Trigonal Ba2SrS3 from first principles

This crystal was derived from Ba2SrTe3 (P-3m1) by replacing Te by S.

Method
Our DFT code relaxed the cell in r2SCAN, with our DFT code's soft PAW datasets, plane waves to 500 eV, Gaussian smearing of 0.02 eV. That geometry also served for G0W0@PBE (VASP).

Computing times, on virtual CPUs of a shared AMD EPYC server
Method | k-points | One run
r2SCAN (our DFT code) | 6×6×2 | 11 s on 1 CPU
r2SCAN (VASP) | 6×6×2 | not given
SCAN (GPAW) | 6×6×2 | not given
r2SCAN0 (VASP) | 4×4×1 | not given
HSE06 (our DFT code) | 4×4×1 | 20 s on 1 CPU
G0W0@PBE (VASP) | 4×4×1 | not given
evGW0@r2SCAN (VASP) | 4×4×1 | not given
RPA@r2SCAN (VASP) | n/a | not given
One run is the wall time to compute the 6-atom cell from scratch, at fixed geometry with those k-points, plus any analysis of its bands, orbitals and charges, which differs between methods. The RPA's time for a cell covers about twenty starts of its program, on the primitive cell and several k-meshes, which count as one run.

The G0W0@PBE gap is rough, as its basis and k-mesh aren't fully converged. The formation energy's elemental references include the S8 molecule. For the thermal conductivity, force constants were fitted to randomly displaced supercells, with k-meshes of their own, for the phonons' Boltzmann equation with three-phonon, four-phonon and isotope scattering. The crystal is perfect, ordered and at its 0 K volume, and conduction and scattering by electrons are left out. With r2SCAN or PBEsol, half of about 90 measured crystals came within a fifth and nine in ten within a factor of 2, not counting the softest and most anharmonic, for which no value is given. A random alloy can conduct several times less than an ordered one, and tens of times less if its masses differ widely. A learned potential lacks long-range dipole forces, and is typically 10 to 25% from DFT.

Structure
The crystal is trigonal, P-3m1 (No. 164), with a = 4.449 Å, c = 10.930 Å. Its sites are Sr 1a (0, 0, 0); S 1b (0, 0, 1/2), 2d (2/3, 1/3, 0.1545); Ba 2d (1/3, 2/3, 0.3272).

Stability
At 0 K, r2SCAN finds no imaginary vibration at the zone centre. The RPA's numerical error is about 5 meV per atom in a crystal with a clear gap and 15 in one without, or at times three times that, so it doesn't resolve smaller differences. In RPA@r2SCAN (VASP), at the r2SCAN geometry, this crystal's formation energy from the elements is −2.509 eV/atom.

Properties
Method | Band gap (eV) | Formation energy (eV/atom) | Volume per atom (Å³) | Mean lattice thermal conductivity at 300 K (W/(m K))
r2SCAN | 2.62 | −2.449 | 31.23 | 4.62
G0W0@PBE | 3.63 | n/a | n/a | n/a

In r2SCAN the gap is indirect; the valence edge is mainly S p; the conduction edge is mainly Ba d and Sr d. The self-consistent evGW0@r2SCAN in the program VASP gives a band gap of 4.04 eV.